Relaxed structures: MgZnF4

Biaxial strain was applied to MgZnF4 in the (001) plane. Positive strain is tensile. The atoms and the rest of the lattice relaxed, so that the only stress is the imposed one.

MgZnF4 (P-421m), -1% biaxial strain in the (001) plane, relaxed in PBE (GPAW):
{"group": "P-42_1m", "cell": {"a": 4.699, "c": 6.321}, "sites": [["F", "4e", 0.1944, 0.6944, 0.8695], ["F", "4e", 0.1984, 0.6984, 0.3807], ["Mg", "2c", 0, 0.5, 0.623], ["Zn", "2c", 0, 0.5, 0.127]]}

MgZnF4 (P-421m), +1% biaxial strain in the (001) plane, relaxed in PBE (GPAW):
{"group": "P-42_1m", "cell": {"a": 4.794, "c": 6.221}, "sites": [["F", "4e", 0.1943, 0.6943, 0.8699], ["F", "4e", 0.1982, 0.6982, 0.3803], ["Mg", "2c", 0, 0.5, 0.6233], ["Zn", "2c", 0, 0.5, 0.1267]]}

MgZnF4 (P-421m), +2% biaxial strain in the (001) plane, relaxed in PBE (GPAW):
{"group": "P-42_1m", "cell": {"a": 4.842, "c": 6.177}, "sites": [["F", "4e", 0.1939, 0.6939, 0.8701], ["F", "4e", 0.1978, 0.6978, 0.3802], ["Mg", "2c", 0, 0.5, 0.6235], ["Zn", "2c", 0, 0.5, 0.1266]]}

MgZnF4 (P-421m), +2% biaxial strain in the (001) plane, other dimensions held, relaxed in PBE (GPAW):
{"group": "P-42_1m", "cell": {"a": 4.842, "c": 6.269}, "sites": [["F", "4e", 0.1933, 0.6933, 0.8702], ["F", "4e", 0.1969, 0.6969, 0.38], ["Mg", "2c", 0, 0.5, 0.6235], ["Zn", "2c", 0, 0.5, 0.1265]]}
